Relaxed structures: LiCuIn2Se4

One point defect at a time was put into LiCuIn2Se4: Se vacancy; In vacancy. The perfect cell has 32 atoms. Its lattice was held, and the atoms relaxed.

LiCuIn2Se4 (I-42m), relaxed in r2SCAN+rVV10:
{"group": "I-42m", "cell": {"a": 5.843, "c": 11.66}, "sites": [["Cu", "2b", 0, 0, 0.5], ["In", "4d", 0, 0.5, 0.25], ["Li", "2a", 0, 0, 0], ["Se", "8i", 0.2433, 0.2433, 0.6141]]}

A neutral Se vacancy in LiCuIn2Se4 (I-42m), 32-atom cell, relaxed in r2SCAN:
31
Lattice="5.8714 5.8714 0 -5.8714 5.8714 0 0 5.8714 11.7401" pbc="T T T"
Li -0.025 5.896 0.031
Cu 2.934 8.808 0.046
Cu -2.899 8.77 0.052
Se -1.515 4.358 1.357
Se -4.322 7.319 1.366
Se 1.513 7.386 1.357
Se -1.447 10.193 1.366
In 0.048 2.939 2.869
In 2.932 5.823 2.869
In -3.185 5.576 3.065
In 0.295 9.056 3.065
Se -1.413 7.285 4.356
Se 1.428 4.443 4.506
Se 4.448 7.295 4.451
Li -2.878 8.75 5.728
Cu -0.06 5.931 5.755
Li 2.992 8.751 5.895
Cu -0.321 12.064 6.216
Se 1.4 7.293 7.173
Se -1.443 10.261 7.204
Se 4.45 10.343 7.173
Se 1.481 13.185 7.204
In 0.026 8.796 8.823
In -2.951 11.742 8.774
In 2.947 11.717 8.823
In 0.001 14.693 8.774
Se -1.507 13.25 10.346
Se -1.518 7.39 10.377
Se -4.352 10.224 10.37
Se 1.531 10.212 10.428
Li -0.011 5.883 11.737

A neutral Se vacancy in LiCuIn2Se4 (I-42m), 32-atom cell, relaxed in PBEsol:
31
Lattice="5.8483 5.8483 0 -5.8483 5.8483 0 0 5.8483 11.5971" pbc="T T T"
Li -0.01 0.01 -0.001
Li -0.02 5.868 0.027
Cu 2.916 8.781 0.037
Cu -2.88 8.728 0.056
Se -1.515 4.339 1.32
Se -4.295 7.286 1.34
Se 1.509 7.363 1.32
Se -1.438 10.143 1.34
In 0.046 2.925 2.838
In 2.923 5.803 2.838
In -3.165 5.55 3.041
In 0.298 9.014 3.041
Se -1.398 7.246 4.323
Se 4.417 7.28 4.424
Se 1.416 4.432 4.477
Cu -0.053 5.901 5.705
Li -2.867 8.715 5.651
Li 2.916 8.781 5.763
Cu -0.317 12.014 6.146
Se 1.396 7.266 7.057
Se -1.43 10.214 7.095
Se 4.43 10.301 7.057
Se 1.483 13.126 7.095
In 0.032 8.755 8.722
In -2.933 11.698 8.658
In 2.941 11.665 8.722
In -0.001 14.63 8.658
Se -1.502 13.198 10.243
Se -1.517 7.366 10.28
Se -4.333 10.182 10.258
Se 1.536 10.161 10.336

A neutral Se vacancy in LiCuIn2Se4 (I-42m), 32-atom cell, relaxed in r2SCAN+rVV10:
31
Lattice="5.8431 5.8431 0 -5.8431 5.8431 0 0 5.8431 11.66" pbc="T T T"
Li -0.028 5.871 0.036
Cu 2.916 8.77 0.043
Cu -2.876 8.719 0.064
Se -1.514 4.348 1.349
Se 1.495 7.357 1.349
Se -4.298 7.268 1.362
Se -1.425 10.141 1.362
In 0.047 2.925 2.849
In 2.918 5.797 2.849
In -3.175 5.54 3.071
In 0.303 9.018 3.071
Se -1.407 7.25 4.334
Se 4.409 7.278 4.432
Se 1.425 4.419 4.487
Cu -0.057 5.9 5.729
Li -2.863 8.706 5.69
Li 2.913 8.773 5.789
Cu -0.308 11.994 6.155
Se 1.403 7.271 7.108
Se -1.426 10.198 7.141
Se 4.416 10.283 7.108
Se 1.488 13.112 7.141
In -2.928 11.685 8.698
In 0.001 14.614 8.698
In 0.033 8.748 8.771
In 2.938 11.653 8.771
Se -1.505 7.348 10.323
Se -4.333 10.176 10.29
Se -1.494 13.18 10.278
Se 1.523 10.163 10.382
Li -0.003 5.846 11.656

A neutral In vacancy in LiCuIn2Se4 (I-42m), 32-atom cell, spin-polarized, relaxed in r2SCAN:
{"group": "I-4", "cell": {"a": 8.303, "c": 23.48}, "sites": [["Cu", "8g", 0.2402, 0.2593, 0.1187], ["In", "2b", 0, 0, 0.5], ["In", "2c", 0, 0.5, 0.25], ["In", "2d", 0, 0.5, 0.75], ["In", "4e", 0, 0, 0.2511], ["In", "4f", 0, 0.5, 0.0043], ["Li", "8g", 0.2402, 0.7595, 0.1217], ["Se", "8g", 0.0045, 0.2511, 0.5674], ["Se", "8g", 0.0051, 0.7481, 0.3193], ["Se", "8g", 0.0118, 0.2376, 0.0621], ["Se", "8g", 0.0152, 0.7515, 0.8171]]}

A neutral In vacancy in LiCuIn2Se4 (I-42m), 32-atom cell, spin-polarized, relaxed in PBEsol (doubtful):
{"group": "I-4", "cell": {"a": 8.271, "c": 23.194}, "sites": [["Cu", "8g", 0.2399, 0.2523, 0.1197], ["In", "2b", 0, 0, 0.5], ["In", "2c", 0, 0.5, 0.25], ["In", "2d", 0, 0.5, 0.75], ["In", "4e", 0, 0, 0.2528], ["In", "4f", 0, 0.5, 0.0051], ["Li", "8g", 0.2337, 0.7585, 0.1195], ["Se", "8g", 0.0066, 0.252, 0.5683], ["Se", "8g", 0.0075, 0.746, 0.3214], ["Se", "8g", 0.0143, 0.7529, 0.818], ["Se", "8g", 0.018, 0.2279, 0.0579]]}

A neutral In vacancy in LiCuIn2Se4 (I-42m), 32-atom cell, spin-polarized, relaxed in r2SCAN+rVV10:
{"group": "I-4", "cell": {"a": 8.263, "c": 23.32}, "sites": [["Cu", "8g", 0.2391, 0.2578, 0.1183], ["In", "2b", 0, 0, 0.5], ["In", "2c", 0, 0.5, 0.25], ["In", "2d", 0, 0.5, 0.75], ["In", "4e", 0, 0, 0.2521], ["In", "4f", 0, 0.5, 0.0043], ["Li", "8g", 0.2375, 0.7602, 0.1212], ["Se", "8g", 0.0037, 0.2512, 0.568], ["Se", "8g", 0.0045, 0.747, 0.3203], ["Se", "8g", 0.0123, 0.2328, 0.0602], ["Se", "8g", 0.0148, 0.7524, 0.8172]]}
